Relaxed structures: AgAlO2

In AgAlO2, every Ag atom was replaced by Na or Cu. Each began in the structure of AgAlO2, and the atoms and the lattice relaxed within its symmetry.

AgAlO2 (P63/mmc), relaxed in SCAN (GPAW):
{"group": "P6_3/mmc", "cell": {"a": 2.884, "c": 12.244}, "sites": [["Ag", "2c", "1/3", "2/3", 0.25], ["Al", "2a", 0, 0, 0], ["O", "4f", "1/3", "2/3", 0.078]]}

AgAlO2 (P63/mmc), relaxed in LDA (CP2K):
{"group": "P6_3/mmc", "cell": {"a": 2.849, "c": 12.113}, "sites": [["Ag", "2c", "1/3", "2/3", 0.25], ["Al", "2a", 0, 0, 0], ["O", "4f", "1/3", "2/3", 0.0782]]}

NaAlO2 (P63/mmc), unstable to distortion according to a learned potential, relaxed in PBEsol (VASP):
{"group": "P6_3/mmc", "cell": {"a": 2.908, "c": 12.242}, "sites": [["Al", "2a", 0, 0, 0], ["Na", "2c", "1/3", "2/3", 0.25], ["O", "4f", "1/3", "2/3", 0.0795]]}

NaAlO2 (P63/mmc), unstable to distortion according to a learned potential, relaxed in SCAN (GPAW):
{"group": "P6_3/mmc", "cell": {"a": 2.899, "c": 12.216}, "sites": [["Al", "2a", 0, 0, 0], ["Na", "2c", "1/3", "2/3", 0.25], ["O", "4f", "1/3", "2/3", 0.0795]]}

NaAlO2 (P63/mmc), unstable to distortion according to a learned potential, relaxed in LDA (CP2K):
{"group": "P6_3/mmc", "cell": {"a": 2.865, "c": 12.104}, "sites": [["Al", "2a", 0, 0, 0], ["Na", "2c", "1/3", "2/3", 0.25], ["O", "4f", "1/3", "2/3", 0.0798]]}

CuAlO2 (P63/mmc), relaxed in SCAN (GPAW):
{"group": "P6_3/mmc", "cell": {"a": 2.848, "c": 11.324}, "sites": [["Al", "2a", 0, 0, 0], ["Cu", "2c", "1/3", "2/3", 0.25], ["O", "4f", "1/3", "2/3", 0.0851]]}

CuAlO2 (P63/mmc), relaxed in LDA (CP2K):
{"group": "P6_3/mmc", "cell": {"a": 2.813, "c": 11.223}, "sites": [["Al", "2a", 0, 0, 0], ["Cu", "2c", "1/3", "2/3", 0.25], ["O", "4f", "1/3", "2/3", 0.0852]]}

NaAlO2 (P63/mmc), held on the lattice of AgAlO2, relaxed in PBEsol (VASP):
{"group": "P6_3/mmc", "cell": {"a": 2.882, "c": 12.18}, "sites": [["Al", "2a", 0, 0, 0], ["Na", "2c", "1/3", "2/3", 0.25], ["O", "4f", "1/3", "2/3", 0.08]]}

NaAlO2 (P63/mmc), held on the lattice of AgAlO2, relaxed in SCAN (GPAW):
{"group": "P6_3/mmc", "cell": {"a": 2.884, "c": 12.244}, "sites": [["Al", "2a", 0, 0, 0], ["Na", "2c", "1/3", "2/3", 0.25], ["O", "4f", "1/3", "2/3", 0.0799]]}

NaAlO2 (P63/mmc), held on the lattice of AgAlO2, relaxed in LDA (CP2K):
{"group": "P6_3/mmc", "cell": {"a": 2.849, "c": 12.112}, "sites": [["Al", "2a", 0, 0, 0], ["Na", "2c", "1/3", "2/3", 0.25], ["O", "4f", "1/3", "2/3", 0.08]]}
